Relaxed structures: ZrC

The outermost plane of Zr on both faces of a (001) film of ZrC was replaced by Ti, Nb or Hf. The film has 8 atoms in its cell. They relaxed, at the in-plane lattice that an earlier step gave it.

A (001) film of ZrC, about 9 Å thick, with Nb for the outermost Zr, relaxed in PBE (GPAW):
8
Lattice="3.3308 0 0 0 3.3308 0 0 0 20.0449" pbc="T T F"
C 0 0 6.577
Nb 1.665 1.665 6.737
C 1.665 1.665 8.774
Zr 0 0 8.894
Zr 1.665 1.665 11.151
C 0 0 11.271
Nb 0 0 13.308
C 1.665 1.665 13.468
